Relaxed structures from a DFT study of interstitial F in AlAs (F-43m)

They can include metastable forms and reference structures, such as a clean host or a free molecule. Learned potentials proposed many of the starting structures, and made any amorphous part.

A periodic cell (Al64As64F, charge +1), relaxed in r2SCAN:
129
Lattice="-11.3574 0 11.3574 0 11.3574 11.3574 -11.3574 11.3574 0" pbc="T T T"
Al -2.859 0.029 2.846
Al -8.518 5.678 2.839
Al -5.691 2.848 2.851
Al -2.875 5.704 2.861
Al -5.642 8.469 2.859
Al -0.294 3.073 3.138
As -9.952 9.973 4.236
As -4.292 4.28 4.279
As -7.118 7.109 4.268
As -12.917 12.794 4.393
Al -8.521 2.845 5.676
Al -11.356 5.686 5.67
Al -5.705 5.697 5.698
Al -0.027 5.712 5.716
Al -14.193 8.524 5.673
Al -8.531 8.542 5.677
Al -2.853 8.527 5.688
Al -11.367 11.387 5.691
Al -5.68 11.36 5.682
Al -8.534 14.19 5.683
Al -2.941 2.88 5.777
As -7.117 4.265 7.112
As -9.949 7.118 7.089
As -4.27 7.109 7.108
As -12.773 9.942 7.093
As -7.108 9.951 7.099
As -15.668 12.762 7.148
As -9.947 12.79 7.109
As -12.8 15.638 7.128
Al -5.699 2.853 8.535
Al -8.527 5.707 8.51
Al -2.861 5.695 8.543
Al -11.362 8.525 8.522
Al -5.686 8.531 8.521
Al -0.022 8.476 8.482
Al -14.19 11.356 8.52
Al -8.524 11.366 8.524
Al -2.845 11.358 8.515
Al -11.371 14.206 8.528
Al -5.681 14.194 8.513
Al -8.516 17.016 8.507
As -9.963 4.286 9.925
As -12.779 7.098 9.937
As -7.109 7.113 9.941
As -15.599 9.922 9.923
As -9.947 9.95 9.939
As -4.264 9.952 9.941
As -18.445 12.725 9.921
As -12.786 12.782 9.941
As -7.104 12.787 9.937
As -9.941 15.62 9.937
As -15.636 15.621 9.954
As -12.788 18.468 9.954
Al -8.413 2.95 11.247
Al -8.497 19.82 11.334
Al -11.36 5.705 11.374
Al -5.678 5.708 11.361
Al -14.192 8.513 11.361
Al -8.523 8.537 11.357
Al -2.842 8.542 11.366
Al -16.99 11.335 11.352
Al -11.364 11.364 11.361
Al -5.689 11.365 11.357
Al -14.197 14.204 11.359
Al -8.525 14.198 11.359
Al -2.851 14.188 11.366
Al -11.361 17.035 11.355
Al -5.673 17.014 11.352
As -20.876 12.408 12.36
As -18.37 9.845 12.732
As -12.824 4.303 12.775
As -15.615 7.085 12.764
As -9.946 7.122 12.78
As -12.785 9.942 12.778
As -7.105 9.95 12.78
As -15.614 12.779 12.774
As -9.944 12.782 12.778
As -4.276 12.789 12.781
As -18.45 15.643 12.797
As -12.778 15.621 12.778
As -7.102 15.617 12.777
As -15.613 18.475 12.782
As -9.937 18.455 12.773
As -12.761 21.33 12.79
F -22.114 13.174 13.673
Al -8.538 5.707 14.196
Al -11.371 8.529 14.205
Al -5.686 8.527 14.195
Al -19.719 11.218 14.207
Al -14.199 11.356 14.2
Al -8.526 11.364 14.198
Al -17.025 14.196 14.191
Al -11.359 14.199 14.197
Al -14.193 17.044 14.191
Al -11.35 19.876 14.186
As -12.792 7.111 15.626
As -15.624 9.941 15.617
As -9.942 9.943 15.617
As -18.459 12.785 15.602
As -12.782 12.78 15.614
As -7.104 12.78 15.62
As -15.614 15.622 15.607
As -9.938 15.621 15.615
As -18.458 18.458 15.613
As -12.773 18.468 15.608
As -15.616 21.298 15.611
As -21.298 15.675 15.667
Al -8.525 8.514 17.026
Al -11.364 11.358 17.03
Al -5.683 11.357 17.027
Al -14.196 14.201 17.03
Al -17.035 17.035 17.028
As -9.938 12.777 18.449
As -18.453 15.607 18.438
As -12.774 15.622 18.449
As -15.609 18.453 18.443
As -18.445 21.279 18.434
As -12.779 9.943 18.455
As -15.614 12.783 18.451
As -21.286 18.45 18.454
Al -8.517 11.334 19.826
Al -11.355 14.196 19.858
Al -14.194 17.036 19.87
Al -17.027 19.866 19.863
As -21.255 21.211 21.216
As -12.768 12.786 21.292
As -15.606 15.606 21.285
As -18.435 18.426 21.27
Al -11.376 11.229 22.565

A periodic cell (Al27As27F, charge +1), relaxed in r2SCAN:
55
Lattice="-8.5181 0 8.5181 0 8.5181 8.5181 -8.5181 8.5181 0" pbc="T T T"
Al -5.692 5.688 0.019
Al -0.143 2.711 2.814
Al -5.687 2.866 2.84
Al -8.532 5.709 2.838
Al -2.851 5.688 2.857
Al -5.693 8.528 2.853
As -4.276 4.282 4.268
As -7.118 7.126 4.264
As -10.019 9.903 4.314
Al -2.912 2.841 5.702
Al -8.517 2.87 5.673
Al -11.357 5.692 5.668
Al -5.69 5.709 5.676
Al -8.553 8.494 5.696
Al -0.124 5.707 5.81
Al -5.604 11.262 5.795
As -7.103 4.291 7.095
As -9.968 7.101 7.125
As -4.255 7.144 7.066
As -12.821 9.939 7.128
As -7.17 9.952 7.116
As -10.011 12.75 7.157
Al -8.512 0.022 8.505
Al -11.334 2.868 8.518
Al -5.706 2.876 8.521
Al -8.507 5.698 8.517
Al -2.842 5.737 8.5
Al -11.383 8.528 8.539
Al -5.655 8.595 8.462
Al -8.55 11.368 8.573
As -7.105 7.227 9.833
As -4.258 9.987 9.925
As -12.734 12.801 9.886
As -7.116 12.8 9.947
As -9.935 15.653 9.927
As -9.926 4.289 9.961
As -12.792 7.107 9.958
As -9.966 9.941 9.967
As -15.621 9.959 9.951
Al -5.435 5.994 11.064
Al -2.847 8.548 11.33
Al -8.5 8.546 11.358
Al -11.356 11.395 11.369
F -15.081 13.532 11.973
As -9.912 7.098 12.764
As -12.772 9.954 12.769
As -7.102 9.967 12.776
As -9.939 12.807 12.776
As -12.743 15.682 12.784
As -16.017 12.344 13.201
Al -11.325 8.539 14.181
Al -5.7 8.542 14.185
As -9.926 9.969 15.609
As -12.777 12.808 15.627
As -15.611 15.619 15.611

A periodic cell (Al64As64F, charge +1), relaxed in r2SCAN:
129
Lattice="-11.3574 0 11.3574 0 11.3574 11.3574 -11.3574 11.3574 0" pbc="T T T"
Al -2.845 5.681 2.843
Al -5.68 8.515 2.841
Al -0.068 2.814 2.861
Al -8.547 11.301 2.854
As -4.26 4.258 4.259
As -7.101 7.101 4.259
As -9.965 9.91 4.279
As -12.815 12.752 4.284
Al -2.861 2.835 5.69
Al -11.358 5.677 5.68
Al -5.674 5.686 5.668
Al -0.04 5.695 5.71
Al -8.522 8.506 5.684
Al -11.376 11.343 5.693
Al -5.669 11.349 5.686
Al -8.545 14.181 5.737
As -7.098 4.266 7.083
As -9.943 7.093 7.108
As -4.248 7.118 7.07
As -12.793 9.928 7.112
As -7.113 9.965 7.069
As -15.634 12.773 7.112
As -9.963 12.756 7.126
As -12.781 15.607 7.095
Al -5.652 8.593 8.443
Al -11.345 2.838 8.517
Al -5.692 2.856 8.507
Al -8.501 5.678 8.505
Al -2.8 5.706 8.472
Al -11.363 8.512 8.525
Al -14.208 11.354 8.526
Al -8.52 11.351 8.529
Al -11.369 14.196 8.531
Al -5.68 14.194 8.522
Al -8.526 17.039 8.523
As -7.096 7.207 9.83
As -12.781 7.093 9.943
As -15.62 9.932 9.945
As -9.942 9.931 9.944
As -4.248 9.963 9.922
As -12.789 12.774 9.945
As -7.102 12.778 9.936
As -15.553 15.618 9.87
As -9.94 15.616 9.936
As -12.762 18.47 9.926
As -9.923 4.268 9.956
As -18.45 12.782 9.952
Al -5.424 5.968 11.063
Al -8.666 2.684 11.338
Al -2.808 8.555 11.335
Al -0.046 11.319 11.341
Al -11.35 17.044 11.35
Al -11.373 5.669 11.366
Al -14.198 8.513 11.364
Al -8.499 8.533 11.355
Al -17.045 11.339 11.364
Al -11.358 11.357 11.358
Al -5.673 11.368 11.351
Al -14.179 14.216 11.36
Al -8.519 14.197 11.359
Al -2.846 14.192 11.355
Al -5.682 17.035 11.358
Al -8.526 19.871 11.354
F -17.915 16.353 11.971
As -12.791 4.255 12.782
As -15.62 7.098 12.78
As -9.918 7.079 12.762
As -18.466 9.93 12.781
As -12.768 9.931 12.774
As -7.096 9.952 12.773
As -21.388 12.694 12.827
As -15.61 12.774 12.76
As -9.939 12.775 12.774
As -4.258 12.777 12.78
As -12.761 15.621 12.775
As -7.1 15.618 12.777
As -15.563 18.512 12.78
As -9.941 18.459 12.779
As -12.787 21.291 12.786
As -18.856 15.179 13.208
Al -11.343 8.516 14.19
Al -5.691 8.528 14.183
Al -2.859 11.343 14.2
Al -14.18 11.353 14.193
Al -8.518 11.363 14.198
Al -11.347 14.195 14.198
Al -5.681 14.197 14.195
Al -14.181 17.03 14.182
Al -8.519 17.035 14.196
Al -11.371 19.861 14.197
Al -8.656 5.698 14.344
Al -16.961 14.069 14.326
As -12.772 7.105 15.604
As -9.931 9.936 15.612
As -15.618 9.95 15.604
As -12.771 12.779 15.612
As -7.096 12.777 15.617
As -15.61 15.63 15.626
As -9.939 15.621 15.618
As -18.448 18.443 15.615
As -12.79 18.448 15.622
As -15.632 21.283 15.622
As -18.516 12.735 15.659
As -21.38 15.564 15.693
Al -14.186 8.534 17.016
Al -8.518 8.521 17.037
Al -11.351 11.357 17.032
Al -5.686 11.353 17.04
Al -14.18 14.194 17.041
Al -8.519 14.195 17.028
Al -14.206 19.869 17.041
Al -17.044 17.029 17.057
As -12.772 9.946 18.448
As -15.619 12.788 18.446
As -21.295 18.456 18.449
As -9.931 12.779 18.452
As -18.465 15.614 18.467
As -12.768 15.616 18.462
As -15.619 18.45 18.464
As -18.457 21.292 18.461
Al -11.348 8.528 19.863
Al -14.187 11.374 19.861
Al -8.519 11.356 19.873
Al -14.197 17.028 19.88
Al -17.04 19.871 19.88
As -12.774 12.787 21.291
As -15.619 15.615 21.296
As -18.46 18.456 21.296
As -21.297 21.3 21.295

A periodic cell (Al27As27F, charge +1), relaxed in r2SCAN:
55
Lattice="-8.5181 0 8.5181 0 8.5181 8.5181 -8.5181 8.5181 0" pbc="T T T"
Al -5.652 2.853 2.813
Al -8.495 5.715 2.817
Al -0.157 2.869 2.916
As -4.247 4.284 4.234
As -7.083 7.133 4.24
As -10.005 9.823 4.229
Al -5.664 0.061 5.638
Al -2.862 2.794 5.594
Al -5.657 5.712 5.647
Al -8.512 2.894 5.658
Al -8.538 8.48 5.683
Al -5.768 11.349 5.863
As -9.717 12.653 6.877
As -4.2 7.131 7.034
As -7.086 4.309 7.065
As -9.96 7.087 7.109
As -12.772 9.966 7.082
As -7.091 9.795 7.181
Al -2.631 5.749 8.308
Al -11.378 2.885 8.54
Al -5.652 2.915 8.474
Al -8.516 5.687 8.507
Al -11.356 8.544 8.503
Al -8.444 11.304 8.546
Al -8.49 0.193 8.587
Al -14.193 5.736 8.56
Al -5.627 8.436 8.558
As -12.537 12.813 9.695
As -4.246 9.924 9.932
As -9.935 9.953 9.93
As -7.085 12.798 9.931
As -9.872 15.654 9.871
As -9.97 4.328 9.956
As -7.086 7.057 9.967
As -12.799 7.2 9.958
As -15.605 10.144 10.023
Al -5.421 5.71 11.124
Al -8.482 8.566 11.335
Al -11.339 11.412 11.329
Al -11.388 16.956 11.312
Al -11.39 5.745 11.353
Al -14.223 8.618 11.377
F -14.619 12.812 11.835
As -10.042 7.286 12.729
As -9.923 12.821 12.746
As -7.09 9.99 12.757
As -12.871 10.118 12.777
As -12.803 15.583 12.776
As -16.225 12.613 13.401
Al -11.428 8.705 14.18
Al -11.359 14.19 14.189
Al -8.576 6.146 14.262
As -9.943 10.037 15.622
As -12.808 12.836 15.647
As -15.555 15.803 15.723

A periodic cell (Al64As64F, charge +1), relaxed in r2SCAN:
129
Lattice="-11.3574 0 11.3574 0 11.3574 11.3574 -11.3574 11.3574 0" pbc="T T T"
Al -5.672 2.844 2.833
Al -0.042 2.814 2.838
Al -8.511 5.68 2.833
Al -8.538 11.301 2.86
As -4.25 4.261 4.254
As -7.093 7.1 4.253
As -9.957 9.904 4.278
As -12.791 12.76 4.269
Al -5.674 0.008 5.674
Al -8.512 2.847 5.669
Al -2.843 2.836 5.674
Al -5.665 5.686 5.665
Al -8.519 8.495 5.686
Al -11.364 11.344 5.686
Al -5.654 11.308 5.714
Al -8.515 14.171 5.721
As -12.72 15.602 7.042
As -7.091 4.272 7.084
As -9.941 7.085 7.111
As -4.238 7.119 7.064
As -12.784 9.932 7.106
As -7.106 9.925 7.099
As -15.62 12.781 7.102
As -9.946 12.76 7.113
Al -2.736 5.721 8.413
Al -8.505 0.026 8.521
Al -11.354 2.84 8.514
Al -5.669 2.871 8.503
Al -14.197 5.679 8.519
Al -8.505 5.67 8.512
Al -17.04 8.524 8.525
Al -11.357 8.514 8.522
Al -5.655 8.543 8.483
Al -8.512 11.349 8.523
Al -14.2 11.359 8.521
Al -11.352 14.194 8.522
Al -5.672 14.193 8.519
As -15.474 15.636 9.797
As -12.782 7.105 9.942
As -7.096 7.144 9.893
As -15.623 9.949 9.944
As -9.937 9.937 9.939
As -4.247 9.947 9.925
As -12.778 12.777 9.939
As -7.097 12.778 9.932
As -9.933 15.619 9.929
As -12.746 18.475 9.916
As -9.936 4.266 9.952
As -18.443 12.817 9.96
Al -5.388 5.901 11.066
Al -2.807 8.541 11.333
Al -0.036 11.305 11.332
Al -5.665 11.368 11.344
Al -14.18 14.224 11.346
Al -11.344 17.045 11.345
Al -8.673 2.707 11.351
Al -17.032 5.676 11.356
Al -11.373 5.678 11.358
Al -14.203 8.524 11.361
Al -8.497 8.546 11.355
Al -17.046 11.36 11.365
Al -11.351 11.365 11.355
Al -8.512 14.202 11.352
Al -8.517 19.872 11.354
F -17.593 15.978 11.9
As -9.952 7.133 12.749
As -12.778 4.257 12.776
As -15.614 7.099 12.776
As -18.457 9.936 12.777
As -12.787 9.96 12.767
As -7.091 9.963 12.769
As -21.38 12.681 12.816
As -15.64 12.817 12.762
As -9.932 12.786 12.769
As -4.252 12.778 12.774
As -12.762 15.627 12.769
As -7.094 15.618 12.773
As -15.574 18.498 12.778
As -9.935 18.457 12.776
As -12.781 21.281 12.785
As -18.881 15.261 13.203
Al -14.194 5.682 14.193
Al -17.032 8.517 14.194
Al -5.676 8.547 14.177
Al -11.365 8.551 14.189
Al -14.2 11.386 14.184
Al -8.514 11.375 14.194
Al -2.844 11.351 14.191
Al -11.347 14.204 14.192
Al -14.189 17.024 14.184
Al -11.367 19.853 14.199
Al -8.615 5.812 14.294
Al -17.029 14.065 14.35
As -12.758 7.102 15.596
As -15.603 9.946 15.596
As -9.931 9.953 15.609
As -12.773 12.792 15.608
As -7.089 12.787 15.612
As -21.287 15.563 15.609
As -15.629 15.622 15.615
As -9.933 15.625 15.611
As -12.791 18.441 15.621
As -18.425 18.489 15.631
As -15.616 21.296 15.616
As -18.494 12.682 15.7
Al -11.33 5.691 17.007
Al -14.174 8.534 17.01
Al -8.51 8.549 17.042
Al -11.35 11.372 17.029
Al -14.193 14.196 17.036
Al -11.357 17.03 17.036
Al -14.2 19.873 17.037
Al -17.035 17.034 17.053
As -12.763 9.947 18.443
As -21.276 18.459 18.436
As -15.612 12.777 18.453
As -9.928 12.791 18.452
As -18.456 15.614 18.459
As -12.778 15.617 18.457
As -15.619 18.462 18.462
As -18.447 21.317 18.463
Al -11.331 8.532 19.853
Al -14.183 11.362 19.864
Al -19.872 17.041 19.874
As -12.77 12.777 21.291
As -15.612 15.616 21.292
As -18.454 18.456 21.295
As -21.274 21.301 21.282
Al -14.196 14.193 22.708

A periodic cell (Al27As27F, charge +1), relaxed in HSE06:
55
Lattice="-8.5181 0 8.5181 0 8.5181 8.5181 -8.5181 8.5181 0" pbc="T T T"
Al -5.709 5.678 0.035
Al -2.792 0.339 2.794
Al -5.702 2.832 2.881
Al -2.855 5.661 2.855
Al -5.706 8.484 2.867
As -4.278 4.25 4.277
As -7.114 7.06 4.281
As -9.859 10.037 4.322
Al -11.188 5.583 5.629
Al -2.883 2.833 5.703
Al -5.706 5.635 5.706
Al -0.034 5.68 5.712
Al -8.494 8.506 5.691
Al -2.867 8.485 5.704
Al -5.958 0.039 5.96
As -7.112 4.196 7.113
As -9.919 7.085 7.085
As -4.279 7.059 7.112
As -12.786 9.863 7.099
As -7.088 9.96 7.089
As -9.951 12.737 7.111
Al -11.389 2.936 8.471
Al -8.509 5.651 8.514
Al -11.37 8.451 8.529
Al -5.689 8.505 8.493
Al -14.256 11.231 8.502
Al -8.533 11.317 8.533
Al -11.427 14.101 8.502
Al -0.207 8.518 8.723
As -9.942 4.274 9.944
As -7.082 7.087 9.922
As -9.927 9.861 9.93
As -4.319 10.035 9.858
As -12.785 12.594 9.866
As -12.801 7.078 9.966
As -15.684 9.906 10.006
As -7.112 12.737 9.95
As -10.142 15.458 10.143
Al -5.622 5.587 11.191
Al -8.469 2.937 11.393
Al -8.527 8.452 11.373
Al -11.349 11.254 11.352
Al -8.502 14.101 11.427
As -12.238 15.364 12.246
As -9.966 7.078 12.8
As -12.794 9.902 12.792
As -7.095 9.863 12.787
As -9.864 12.595 12.786
As -15.546 12.878 12.799
F -13.75 15.659 13.769
Al -14.182 11.368 14.182
Al -8.498 11.232 14.256
As -12.798 12.873 15.548
As -10.005 9.908 15.68
As -15.852 15.593 15.855

A periodic cell (Al27As27F, net moment 1 μB), relaxed in HSE06:
55
Lattice="-8.5181 0 8.5181 0 8.5181 8.5181 -8.5181 8.5181 0" pbc="T T T"
Al -0.11 0.054 0.112
Al -2.793 0.115 2.793
Al -5.689 2.822 2.872
Al -2.858 5.67 2.856
Al -5.704 8.509 2.866
As -4.279 4.256 4.277
As -7.118 7.073 4.269
As -9.921 9.971 4.292
Al -2.873 2.826 5.691
Al -5.701 5.66 5.702
Al -8.524 8.498 5.688
Al -2.864 8.506 5.706
Al -5.691 11.354 5.69
Al -8.552 14.2 5.727
Al -5.945 0.053 5.957
As -7.108 4.22 7.11
As -9.945 7.066 7.087
As -4.267 7.072 7.121
As -12.779 9.884 7.101
As -7.107 9.926 7.107
As -9.964 12.743 7.117
Al -8.525 5.653 8.52
Al -11.371 8.46 8.528
Al -5.688 8.496 8.524
Al -14.215 11.281 8.5
Al -8.533 11.326 8.535
Al -11.376 14.159 8.544
Al -5.722 14.198 8.546
As -7.092 7.064 9.94
As -9.936 9.876 9.937
As -4.289 9.97 9.917
As -12.784 12.65 9.877
As -9.953 4.262 9.953
As -12.81 7.085 9.965
As -15.644 9.952 9.988
As -7.111 12.743 9.961
As -9.964 15.6 9.972
Al -14.178 14.09 11.27
Al -8.526 8.46 11.371
Al -11.351 11.299 11.353
Al -17.028 11.406 11.402
Al -8.536 14.155 11.378
As -12.221 15.146 12.21
As -9.965 7.085 12.806
As -12.792 9.928 12.794
As -7.092 9.875 12.783
As -9.871 12.646 12.784
As -15.606 12.825 12.818
F -13.794 15.655 13.845
Al -8.491 11.277 14.214
Al -11.27 14.089 14.168
As -9.986 9.952 15.642
As -12.813 12.821 15.6
As -15.82 15.609 15.82
Al -11.398 11.406 17.026

A periodic cell (Al27As27F, charge -1), relaxed in HSE06:
55
Lattice="-8.5181 0 8.5181 0 8.5181 8.5181 -8.5181 8.5181 0" pbc="T T T"
Al -0.017 0.019 0.018
Al -2.849 2.85 0.048
Al -5.709 5.705 0.057
Al -2.842 0.063 2.844
Al -0.049 2.848 2.85
Al -5.696 2.85 2.854
Al -8.525 5.693 2.858
Al -2.853 5.691 2.856
Al -5.691 8.531 2.862
As -4.273 4.272 4.277
As -7.113 7.119 4.278
As -9.94 9.948 4.291
Al -5.71 0.065 5.713
Al -2.851 2.849 5.7
Al -8.529 2.862 5.692
Al -5.694 5.691 5.698
Al -0.056 5.704 5.712
Al -8.537 8.511 5.741
Al -2.861 8.532 5.692
As -10.011 7.017 7.026
As -7.117 4.279 7.12
As -4.276 7.119 7.116
As -12.781 9.955 7.136
As -7.05 9.973 7.054
As -9.951 12.783 7.134
Al -5.69 2.86 8.53
Al -8.524 5.745 8.535
Al -2.855 5.692 8.527
Al -11.33 8.478 8.489
Al -5.739 8.508 8.544
Al -8.496 11.323 8.5
As -9.946 4.289 9.947
As -9.912 9.9 9.919
As -4.288 9.95 9.941
As -12.76 12.768 9.913
As -7.014 7.01 10.025
As -12.786 7.129 9.958
As -15.632 9.961 9.959
As -7.13 12.784 9.954
As -9.955 15.638 9.957
Al -8.482 8.475 11.335
Al -11.337 11.339 11.339
Al -14.039 14.054 11.581
As -9.957 7.128 12.788
As -12.772 9.929 12.772
As -7.132 9.957 12.784
As -15.756 12.792 12.803
As -9.915 12.771 12.763
As -12.791 15.787 12.796
F -12.905 12.948 12.898
Al -14.113 11.51 14.112
Al -11.564 14.07 14.055
As -9.958 9.962 15.632
As -15.633 15.636 15.634
As -12.802 12.794 15.752

A periodic cell (Al27As27F, charge +1), relaxed in DD-RSH-CAM:
55
Lattice="-8.5181 0 8.5181 0 8.5181 8.5181 -8.5181 8.5181 0" pbc="T T T"
Al -2.794 0.342 2.797
Al -5.708 2.836 2.878
Al -2.855 5.67 2.857
Al -5.704 8.484 2.868
As -4.272 4.245 4.271
As -7.112 7.061 4.285
As -9.858 10.039 4.328
Al -11.185 5.58 5.631
Al -2.88 2.837 5.708
Al -5.7 5.63 5.701
Al -8.499 8.5 5.693
Al -2.867 8.484 5.704
Al -8.545 14.198 5.711
Al -5.945 0.024 5.945
As -7.112 4.204 7.114
As -9.922 7.082 7.091
As -4.284 7.06 7.112
As -12.787 9.864 7.092
As -7.086 9.951 7.087
As -9.943 12.741 7.114
Al -11.389 2.933 8.47
Al -8.516 5.647 8.521
Al -11.371 8.458 8.527
Al -5.69 8.501 8.498
Al -14.26 11.227 8.495
Al -8.528 11.312 8.529
Al -11.429 14.099 8.502
Al -5.708 14.196 8.546
Al -8.736 17.025 8.734
As -7.086 7.085 9.923
As -9.928 9.866 9.929
As -4.324 10.038 9.859
As -12.789 12.59 9.864
As -7.116 12.742 9.943
As -9.951 4.271 9.953
As -12.802 7.082 9.96
As -15.684 9.903 10.004
As -10.153 15.446 10.156
Al -5.623 5.585 11.187
Al -8.468 2.935 11.394
Al -8.524 8.459 11.372
Al -11.352 11.256 11.354
Al -8.501 14.1 11.431
As -12.249 15.367 12.257
As -9.958 7.083 12.802
As -12.796 9.904 12.796
As -7.092 9.866 12.787
As -9.863 12.591 12.79
As -15.543 12.879 12.797
F -13.731 15.698 13.742
Al -14.185 11.367 14.186
Al -8.492 11.229 14.26
As -12.795 12.873 15.546
As -10.002 9.904 15.68
As -15.85 15.597 15.853

A periodic cell (Al27As27F, net moment 1 μB), relaxed in DD-RSH-CAM:
55
Lattice="-8.5181 0 8.5181 0 8.5181 8.5181 -8.5181 8.5181 0" pbc="T T T"
Al -0.116 0.048 0.119
Al -2.798 0.107 2.798
Al -2.86 5.669 2.858
Al -5.703 8.505 2.859
As -4.278 4.248 4.276
As -7.115 7.078 4.273
As -9.923 9.972 4.291
Al -2.868 2.826 5.694
Al -5.697 5.657 5.699
Al -8.528 8.498 5.688
Al -2.86 8.507 5.701
Al -5.685 11.356 5.686
Al -8.554 14.202 5.728
Al -5.925 0.031 5.941
As -7.108 4.22 7.106
As -9.945 7.065 7.092
As -4.27 7.078 7.114
As -12.778 9.884 7.094
As -7.098 9.922 7.097
As -9.96 12.745 7.123
Al -8.525 5.649 8.52
Al -11.366 8.47 8.527
Al -5.687 8.497 8.525
Al -14.213 11.279 8.494
Al -8.528 11.316 8.528
Al -11.382 14.162 8.54
Al -5.726 14.202 8.547
As -7.096 7.066 9.937
As -9.939 9.887 9.944
As -4.289 9.969 9.919
As -12.788 12.658 9.878
As -9.956 4.262 9.955
As -12.802 7.088 9.957
As -15.642 9.953 9.985
As -7.118 12.742 9.957
As -9.973 15.594 9.98
Al -14.192 14.086 11.268
Al -8.523 8.468 11.371
Al -11.358 11.308 11.359
Al -5.692 11.339 11.386
Al -17.028 11.405 11.4
Al -8.531 14.158 11.382
As -12.242 15.139 12.231
As -9.961 7.089 12.8
As -12.795 9.924 12.791
As -7.082 9.873 12.784
As -9.87 12.653 12.785
As -15.613 12.824 12.822
F -13.789 15.671 13.853
Al -8.487 11.272 14.212
Al -11.267 14.083 14.181
As -9.984 9.951 15.642
As -12.816 12.824 15.609
As -15.82 15.614 15.817
Al -11.398 11.403 17.026

A periodic cell (Al27As27F, charge -1), relaxed in DD-RSH-CAM:
55
Lattice="-8.5181 0 8.5181 0 8.5181 8.5181 -8.5181 8.5181 0" pbc="T T T"
Al -0.016 0.019 0.017
Al -2.848 2.849 0.048
Al -5.71 5.706 0.059
Al -2.841 0.063 2.843
Al -0.049 2.847 2.849
Al -5.696 2.849 2.854
Al -8.526 5.694 2.859
Al -2.853 5.691 2.856
Al -5.69 8.532 2.863
As -4.273 4.272 4.277
As -7.114 7.119 4.279
As -9.938 9.948 4.292
Al -5.711 0.067 5.715
Al -2.851 2.849 5.7
Al -8.529 2.862 5.693
Al -5.694 5.691 5.698
Al -0.058 5.705 5.713
Al -8.537 8.509 5.743
Al -2.862 8.532 5.692
As -10.015 7.012 7.021
As -7.118 4.281 7.12
As -4.276 7.12 7.116
As -12.78 9.956 7.138
As -7.046 9.976 7.051
As -9.951 12.782 7.135
Al -5.691 2.861 8.53
Al -8.524 5.748 8.535
Al -2.856 5.693 8.527
Al -11.328 8.476 8.488
Al -5.741 8.506 8.545
Al -8.494 11.322 8.499
As -9.946 4.29 9.946
As -9.912 9.899 9.919
As -4.289 9.95 9.94
As -12.76 12.768 9.915
As -7.008 7.004 10.03
As -12.786 7.13 9.959
As -15.631 9.961 9.958
As -7.132 12.784 9.955
As -9.955 15.638 9.957
Al -8.48 8.473 11.333
Al -11.337 11.339 11.338
Al -14.033 14.048 11.589
As -9.957 7.13 12.787
As -12.771 9.932 12.772
As -7.134 9.957 12.784
As -15.756 12.792 12.804
As -9.917 12.771 12.763
As -12.792 15.789 12.796
F -12.907 12.951 12.899
Al -11.572 14.064 14.049
Al -14.109 11.515 14.109
As -9.957 9.962 15.632
As -15.633 15.636 15.634
As -12.802 12.795 15.753
